Relaxed structures: In4Se3S

Biaxial strain was applied to a sheet of In4Se3S in its plane. Positive strain is tensile. Only the atoms relaxed in the strained cells.

A sheet of In4Se3S, relaxed in PBE (VASP):
8
Lattice="6.9974 0 0 0 4.0443 0 0 0 18.3999" pbc="T T F"
Se 0.007 0 6.472
S 3.505 2.022 6.66
In 2.359 0 7.77
In 5.818 2.022 7.77
In 2.342 0 10.597
In 5.837 2.022 10.595
Se 0.007 0 11.892
Se 3.506 2.022 11.898

A sheet of In4Se3S, +1% biaxial strain in its plane, relaxed in PBE (VASP):
8
Lattice="7.0673 0 0 0 4.0848 0 0 0 18.3999" pbc="T T F"
Se 0.005 0 6.494
S 3.537 2.042 6.68
In 2.382 0 7.77
In 5.871 2.042 7.767
In 2.369 0 10.599
In 5.897 2.042 10.594
Se 0.009 0 11.87
Se 3.543 2.042 11.878

A sheet of In4Se3S, +2% biaxial strain in its plane, relaxed in PBE (VASP):
8
Lattice="7.1373 0 0 0 4.1252 0 0 0 18.3999" pbc="T T F"
Se 0.006 0 6.517
S 3.573 2.063 6.701
In 2.409 0 7.769
In 5.927 2.063 7.765
In 2.393 0 10.6
In 5.954 2.063 10.595
Se 0.009 0 11.848
Se 3.578 2.063 11.858

A sheet of In4Se3S, +4% biaxial strain in its plane, relaxed in PBE (VASP):
8
Lattice="7.2773 0 0 0 4.2061 0 0 0 18.3999" pbc="T T F"
Se 0.008 0 6.561
S 3.646 2.103 6.743
In 2.463 0 7.767
In 6.042 2.103 7.76
In 2.437 0 10.605
In 6.067 2.103 10.595
Se 0.006 0 11.804
Se 3.645 2.103 11.818
